Crystal record: CaLaPd2Sb2 (P-3m1)

This crystal was built from BaLaPd2Sb2 (P-3m1) by replacing Ba by Ca.

Method
PBEsol: plane-wave DFT, gave the structure
HSE06: hybrid DFT, relaxed for itself
PET-OMat-S: machine-learned potential, relaxed for itself
r2SCAN: meta-GGA DFT, relaxed for itself

Computing times, on virtual CPUs of a shared Intel Xeon server
Method | k-points | One run
PBEsol | 9×9×4 | 54 s on 1 CPU
r2SCAN | 9×9×4 | 52 s on 1 CPU
HSE06 | 7×7×3 | 1.9 min on 2 CPUs
PET-OMat-S | n/a | under 1 s on 1 CPU
One run is the wall time to compute the 6-atom cell from scratch, at fixed geometry with those k-points, plus any analysis of its bands, orbitals and charges, which differs between methods.

PBEsol: This metal's phonons change too much with the k-mesh or smearing to give. HSE06 tends to make a metal's bands too wide and its moments too large, so a GGA is often nearer to measurement. The density of states is a broadened average over interpolated bands, and can be 20% or more from the value at the Fermi level itself.

Structure
The crystal is trigonal (P-3m1). Its primitive cell in fractional coordinates:
a, b, c = 4.528, 4.528, 8.094 Å; α, β, γ = 90°, 90°, 120°
Pd 0.3333 0.6667 0.2342
Pd 0.6667 0.3333 0.7658
Sb 0.3333 0.6667 0.7506
Sb 0.6667 0.3333 0.2494
Ca 0 0 0
La 0 0 0.5

Properties
Formation energy (eV/atom): PBEsol gives −1.014, HSE06 gives −1.220, PET-OMat-S gives −1.017, r2SCAN gives −1.133
Volume per atom (Å³): PBEsol gives 23.96, HSE06 gives 24.96, PET-OMat-S gives 25.26, r2SCAN gives 25.08
Bulk modulus (GPa): PBEsol gives 65, HSE06 gives 69, PET-OMat-S gives 63, r2SCAN gives 71
Density of states at E_F (states/eV per atom): PBEsol gives 0.53, HSE06 gives 0.29, r2SCAN gives 0.39
Shear modulus (GPa): PBEsol gives 27, HSE06 gives 29, PET-OMat-S gives 24, r2SCAN gives 28
Debye temperature from elasticity (K): PBEsol gives 222, HSE06 gives 233, PET-OMat-S gives 210, r2SCAN gives 229

It has no band gap in PBEsol, and the states at the Fermi level are mainly Sb p and Pd d. It has none in HSE06 either.

Stability
At 0 K, PBEsol finds no imaginary vibration at the zone centre.